Relaxed structures from a DFT study of Gd on Ga's site in Ga2O3 (C2/m)

They can include metastable forms and reference structures, such as a clean host or a free molecule. Learned potentials proposed many of the starting structures, and made any amorphous part.

A periodic cell (Ga31GdO48, charge +2), relaxed in HSE06:
80
Lattice="7.5168 1.5199 -5.6385 -6.1282 7.5993 -0.0024 4.7396 7.5993 5.6432" pbc="T T T"
Ga 5.349 2.985 -4.662
Ga 5.353 5.924 -4.748
O 7.333 2.951 -4.324
O 3.671 8.25 -4.286
O 1.029 7.566 -4.235
Ga 8.218 4.534 -3.997
Ga 2.103 6.093 -4.011
Ga 1.957 9.024 -3.717
O 4.975 1.51 -3.492
O 5.014 4.517 -3.501
O 4.661 7.534 -3.484
O 2.558 3.222 -2.341
O 2.458 6.192 -2.2
O 2.512 12.177 -2.219
O 8.745 7.559 -2.117
O 2.447 9.114 -2.015
Ga -0.685 6.049 -1.765
Ga -0.693 9.22 -1.758
Ga 5.408 4.602 -1.714
Ga 5.357 10.709 -1.716
Ga 5.363 7.662 -1.558
O 6.358 6.158 -1.472
O 6.363 9.162 -1.493
O 0.303 4.572 -1.395
O 0.293 10.703 -1.411
O 6.403 12.169 -1.409
Ga 2.205 1.769 -1.28
O 0.08 7.635 -1.164
Ga 2.203 4.661 -1.077
Ga 8.314 9.103 -1.057
Ga 8.296 6.071 -1.039
Ga 2.187 10.695 -0.994
Ga 2.108 7.62 -0.899
O -2.129 9.395 -0.576
O -2.084 5.845 -0.513
O 4.102 4.645 -0.378
O 10.252 9.095 -0.367
O 4.092 10.664 -0.358
O 4.082 13.668 -0.367
O 4.065 7.638 -0.299
O 2.005 3.107 0.293
O 8.164 10.597 0.319
O 2.003 12.183 0.325
O 8.163 13.544 0.298
O 2.065 6.09 0.36
O 8.127 7.614 0.364
O 2.075 9.169 0.419
Gd -1.873 7.699 0.806
Ga -2.253 10.773 1.028
Ga 3.926 12.175 1.015
Ga 3.901 15.178 0.976
Ga 3.972 6.142 1.053
Ga 3.957 9.149 1.074
O -0.314 10.573 1.323
O 5.817 12.207 1.323
O -0.295 4.579 1.382
O 5.87 6.104 1.401
O 5.87 9.12 1.402
Ga 6.796 10.692 1.545
O 0.039 7.573 1.604
Ga 0.642 12.122 1.583
Ga 6.865 7.609 1.729
Ga 0.866 5.977 1.754
Ga 0.853 9.188 1.761
O 3.583 4.653 2.208
O 3.618 7.624 2.239
O -2.672 9.292 2.174
O 3.598 10.666 2.192
O 3.508 13.688 2.161
O 1.149 12.026 3.335
O 1.247 9.114 3.509
O 1.122 15.205 3.581
Ga 4.068 10.646 3.949
Ga 4.091 7.6 4.003
Ga -2.094 12.176 3.988
O 5.083 9.136 4.27
O -1.048 13.672 4.342
Ga 0.833 13.467 4.446
Ga 0.772 10.57 4.594
O 2.759 10.555 5.257

A periodic cell (Ga31GdO48, charge +2), relaxed in DD-RSH-CAM:
80
Lattice="7.5168 1.5199 -5.6385 -6.1282 7.5993 -0.0024 4.7396 7.5993 5.6432" pbc="T T T"
Ga 5.35 5.915 -4.757
Ga 5.361 2.983 -4.669
O 7.346 2.948 -4.321
O 1.049 7.565 -4.27
O 3.676 8.239 -4.224
Ga 8.216 4.535 -4
Ga 2.108 6.094 -4.012
Ga 1.945 9.015 -3.705
O 5.035 1.513 -3.492
O 5.052 4.512 -3.505
O 4.667 7.521 -3.468
O 2.525 3.224 -2.343
O 2.415 6.192 -2.194
O 2.476 12.174 -2.217
O 8.703 7.557 -2.119
O 2.382 9.112 -1.998
Ga -0.689 6.052 -1.761
Ga 5.411 4.599 -1.713
Ga -0.695 9.215 -1.744
Ga 5.363 10.712 -1.708
O 6.354 6.15 -1.455
Ga 5.366 7.652 -1.548
O 6.352 9.158 -1.492
O 0.292 4.576 -1.385
O 0.278 10.702 -1.391
O 6.399 12.172 -1.393
Ga 2.203 1.773 -1.284
O 0.069 7.631 -1.168
Ga 2.193 4.662 -1.072
Ga 8.313 9.1 -1.052
Ga 8.298 6.068 -1.037
Ga 2.175 10.697 -0.986
Ga 2.102 7.618 -0.886
O -2.141 9.38 -0.579
O -2.098 5.849 -0.517
O 4.092 4.645 -0.389
O 10.249 9.099 -0.379
O 4.082 10.669 -0.368
O 4.077 13.676 -0.38
O 4.058 7.636 -0.301
O 2.01 3.116 0.3
O 8.175 10.595 0.326
O 2.015 12.181 0.331
O 8.172 13.542 0.299
O 2.073 6.091 0.37
O 8.144 7.616 0.375
O 2.084 9.168 0.439
Gd -1.885 7.709 0.814
Ga -2.247 10.778 1.019
Ga 3.94 12.18 1.006
Ga 3.913 15.18 0.976
Ga 3.976 6.142 1.054
Ga 3.958 9.151 1.071
O -0.308 10.579 1.32
O 5.832 12.208 1.312
O -0.295 4.581 1.378
O 5.879 6.102 1.384
O 5.877 9.122 1.383
Ga 6.8 10.693 1.542
O 0.047 7.575 1.587
Ga 0.644 12.122 1.575
Ga 0.858 5.981 1.75
Ga 6.859 7.609 1.718
Ga 0.841 9.19 1.76
O 3.618 4.653 2.203
O 3.656 7.627 2.238
O -2.638 9.312 2.182
O 3.636 10.67 2.185
O 3.557 13.687 2.154
O 1.119 12.02 3.331
O 1.2 9.113 3.51
O 1.096 15.206 3.569
Ga 4.071 10.651 3.945
Ga 4.103 7.603 4.004
Ga -2.09 12.176 3.984
O 5.081 9.144 4.265
O -1.048 13.671 4.328
Ga 0.83 13.461 4.432
Ga 0.766 10.569 4.6
O 2.756 10.554 5.246

A periodic cell (Ga31GdO48), relaxed in DD-RSH-CAM:
80
Lattice="7.5168 1.5199 -5.6385 -6.1282 7.5993 -0.0024 4.7396 7.5993 5.6432" pbc="T T T"
O 3.418 6.055 -5.274
Ga 5.308 3.003 -4.617
Ga 5.326 5.986 -4.601
O 7.211 3.055 -4.285
O 1.07 7.565 -4.283
Ga 8.221 4.551 -3.978
Ga 2.081 6.068 -3.985
Ga 1.991 9.107 -4.011
O 5.008 1.496 -3.458
O 5.006 4.483 -3.441
O 4.896 7.302 -3.295
O 2.487 3.054 -2.221
O 2.465 6.08 -2.2
O 8.675 7.576 -2.157
O 2.524 9.102 -2.247
O 2.496 12.151 -2.197
Ga 5.459 4.533 -1.673
Ga -0.704 6.059 -1.682
Ga -0.708 9.133 -1.683
Ga 5.44 7.521 -1.579
Ga 5.439 10.717 -1.587
O 6.372 9.12 -1.529
O 0.28 4.556 -1.369
O 0.246 7.599 -1.351
O 0.311 10.618 -1.379
O 6.444 6.033 -1.302
O 6.435 12.207 -1.313
Ga 2.172 1.543 -1.056
Ga 2.192 4.563 -1.052
Ga 2.178 7.597 -1.056
Ga 8.324 9.121 -1.055
Ga 2.212 10.628 -1.063
Ga 8.338 6.055 -1.02
O 4.11 4.581 -0.384
O -2.066 5.939 -0.432
O 10.219 9.116 -0.37
O -2.068 9.264 -0.436
O 4.086 13.668 -0.375
O 4.085 7.605 -0.341
O 4.093 10.651 -0.342
O 2.092 6.059 0.341
O -4.248 7.601 0.279
O 2.093 9.153 0.324
O 2.026 3.071 0.352
O 8.163 7.613 0.359
O 8.15 10.611 0.355
O 2.051 12.156 0.374
Ga 3.954 6.122 1.03
Ga 3.949 9.133 1.04
Ga -2.192 10.738 1.015
Ga 3.918 15.179 1.025
Ga 3.921 12.155 1.052
Gd -2.159 7.598 1.22
O 5.857 9.119 1.317
O -0.259 4.572 1.388
O 5.854 6.104 1.372
O 0.011 7.604 1.406
O -0.259 10.632 1.365
O 5.827 12.154 1.37
Ga 0.692 12.174 1.646
Ga 0.837 6.027 1.692
Ga 6.843 7.613 1.669
Ga 0.836 9.18 1.682
Ga 6.816 10.645 1.653
O 3.621 4.637 2.189
O 3.598 7.629 2.201
O 3.596 10.636 2.206
O 3.594 13.671 2.189
O -2.621 9.422 2.332
O 1.104 12.159 3.422
O 1.145 15.213 3.435
O 1.154 9.149 3.473
Ga 4.048 7.61 3.977
Ga 4.034 10.648 3.982
Ga -2.087 12.175 3.965
O 5.013 9.136 4.242
O -1.114 13.686 4.249
Ga 0.811 10.663 4.61
Ga 0.789 13.672 4.579
O 2.694 10.619 5.282

A periodic cell (Ga31GdO48, charge +1, net moment 1 μB), relaxed in DD-RSH-CAM:
80
Lattice="7.5168 1.5199 -5.6385 -6.1282 7.5993 -0.0024 4.7396 7.5993 5.6432" pbc="T T T"
O 3.415 6.049 -5.257
Ga 5.308 3.009 -4.628
Ga 5.306 5.975 -4.582
O 7.203 3.061 -4.276
O 1.046 7.568 -4.238
Ga 8.211 4.563 -3.976
Ga 2.07 6.07 -3.984
Ga 1.975 9.112 -4.004
O 5.012 1.487 -3.453
O 4.997 4.473 -3.43
O 4.895 7.289 -3.267
O 2.494 3.055 -2.214
O 2.416 6.103 -2.187
O 8.642 7.599 -2.198
O 2.499 9.085 -2.232
O 2.496 12.146 -2.198
Ga 5.466 4.553 -1.666
Ga -0.816 5.957 -1.687
Ga -0.816 9.234 -1.69
Ga 5.505 7.524 -1.578
O 6.392 9.134 -1.587
Ga 5.449 10.727 -1.582
O 0.266 4.548 -1.359
O 0.302 10.621 -1.371
O 6.472 6.027 -1.299
O 0.192 7.598 -1.289
O 6.443 12.211 -1.306
Ga 2.156 1.543 -1.051
Ga 8.329 9.127 -1.064
Ga 2.217 10.63 -1.058
Ga 2.194 4.563 -1.045
Ga 8.354 6.057 -1.037
Ga 2.351 7.599 -1.022
O 4.112 4.58 -0.388
O -2.098 5.951 -0.406
O 10.214 9.116 -0.375
O -2.097 9.252 -0.41
O 4.085 13.677 -0.377
O 4.152 7.604 -0.336
O 4.102 10.646 -0.341
O 2.123 6.078 0.338
O -4.251 7.598 0.305
O 2.124 9.134 0.32
O 8.156 10.607 0.346
O 2.023 3.087 0.359
O 8.167 7.618 0.352
O 2.064 12.146 0.38
Ga -2.198 10.749 1.03
Ga 3.926 12.147 1.045
Ga 3.911 15.18 1.001
Ga 3.983 6.116 1.057
O 0.008 7.604 1.137
Ga 3.973 9.145 1.068
Gd -2.197 7.596 1.268
O 5.875 9.122 1.316
O -0.273 4.581 1.382
O 5.873 6.098 1.381
O -0.258 10.629 1.357
O 5.825 12.153 1.379
Ga 0.82 6.041 1.646
Ga 0.821 9.166 1.64
Ga 6.855 7.61 1.677
Ga 6.827 10.651 1.655
Ga 0.703 12.163 1.652
O 3.629 4.638 2.199
O 3.618 7.629 2.201
O 3.603 10.641 2.216
O 3.596 13.682 2.192
O -2.618 9.433 2.344
O 1.131 9.129 3.433
O 1.118 12.164 3.431
O 1.145 15.213 3.45
Ga 4.046 7.602 3.977
Ga 4.037 10.625 3.99
Ga -2.081 12.171 3.971
O 5.013 9.122 4.255
O -1.119 13.684 4.273
Ga 0.814 10.658 4.596
Ga 0.769 13.674 4.587
O 2.687 10.615 5.276
